Relaxed structures: Hf2N

Films of Hf2N with (010) faces were cut to different thicknesses. Each has the bulk's composition, and bare surfaces. The in-plane lattice was held at the bulk's, and all atoms relaxed.

The (010) surface of Hf2N (Pnnm), 5.4 Å film, relaxed in r2SCAN:
6
Lattice="5.183 0 0 0 3.2287 0 0 0 17.6652" pbc="T T F"
Hf 1.247 1.614 6.749
N 0.077 0 7.378
Hf 3.859 1.614 8.261
Hf 1.267 0 9.404
N 2.669 1.614 10.287
Hf 3.839 0 10.916

The (010) surface of Hf2N (Pnnm), 5.4 Å film, relaxed in PBEsol:
6
Lattice="5.1641 0 0 0 3.2116 0 0 0 17.6652" pbc="T T F"
Hf 1.248 1.606 6.762
N 0.063 0 7.409
Hf 3.853 1.606 8.252
Hf 1.271 0 9.413
N 2.645 1.606 10.256
Hf 3.83 0 10.903

The (010) surface of Hf2N (Pnnm), 8.2 Å film, relaxed in r2SCAN:
9
Lattice="5.183 0 0 0 3.2287 0 0 0 20.3833" pbc="T T F"
Hf 1.19 1.614 6.696
N 0.023 0 7.288
Hf 3.867 1.614 8.302
Hf 1.287 0 9.327
N 2.592 1.614 10.192
Hf 3.896 0 11.056
Hf 1.316 1.614 12.082
N 5.16 0 13.095
Hf 3.993 1.614 13.687

The (010) surface of Hf2N (Pnnm), 8.2 Å film, relaxed in PBEsol:
9
Lattice="5.1641 0 0 0 3.2116 0 0 0 20.3833" pbc="T T F"
Hf 1.188 1.606 6.728
N 0.005 0 7.341
Hf 3.846 1.606 8.298
Hf 1.283 0 9.343
N 2.582 1.606 10.192
Hf 3.881 0 11.04
Hf 1.318 1.606 12.085
N 5.159 0 13.042
Hf 3.976 1.606 13.655

The (010) surface of Hf2N (Pnnm), 10.9 Å film, relaxed in r2SCAN:
12
Lattice="5.183 0 0 0 3.2287 0 0 0 23.1015" pbc="T T F"
Hf 1.208 1.614 6.665
N 0.04 0 7.252
Hf 3.913 1.614 8.307
Hf 1.315 0 9.291
N 2.609 1.614 10.132
Hf 3.873 0 11.069
Hf 1.281 1.614 12.032
N 0.018 0 12.97
Hf 3.906 1.614 13.811
Hf 1.322 0 14.795
N 2.632 1.614 15.849
Hf 3.799 0 16.436

The (010) surface of Hf2N (Pnnm), 10.9 Å film, relaxed in PBEsol:
12
Lattice="5.1641 0 0 0 3.2116 0 0 0 23.1015" pbc="T T F"
Hf 1.217 1.606 6.713
N 0.03 0 7.323
Hf 3.893 1.606 8.308
Hf 1.312 0 9.318
N 2.6 1.606 10.153
Hf 3.859 0 11.067
Hf 1.277 1.606 12.034
N 0.018 0 12.949
Hf 3.894 1.606 13.784
Hf 1.311 0 14.793
N 2.612 1.606 15.779
Hf 3.799 0 16.388

The (010) surface of Hf2N (Pnnm), 13.6 Å film, relaxed in r2SCAN:
15
Lattice="5.183 0 0 0 3.2287 0 0 0 25.8196" pbc="T T F"
Hf 1.177 1.614 6.641
N 0.013 0 7.234
Hf 3.896 1.614 8.299
Hf 1.302 0 9.257
N 2.584 1.614 10.113
Hf 3.828 0 11.072
Hf 1.251 1.614 11.996
N 0 0 12.91
Hf 3.932 1.614 13.824
Hf 1.355 0 14.748
N 2.599 1.614 15.707
Hf 3.881 0 16.563
Hf 1.287 1.614 17.521
N 5.17 0 18.585
Hf 4.006 1.614 19.179

The (010) surface of Hf2N (Pnnm), 13.6 Å film, relaxed in PBEsol:
15
Lattice="5.1641 0 0 0 3.2116 0 0 0 25.8196" pbc="T T F"
Hf 1.193 1.606 6.703
N 0.008 0 7.316
Hf 3.88 1.606 8.311
Hf 1.3 0 9.298
N 2.578 1.606 10.145
Hf 3.817 0 11.084
Hf 1.244 1.606 12.002
N 0 0 12.91
Hf 3.921 1.606 13.818
Hf 1.347 0 14.736
N 2.587 1.606 15.675
Hf 3.865 0 16.521
Hf 1.284 1.606 17.509
N 5.156 0 18.504
Hf 3.971 1.606 19.117
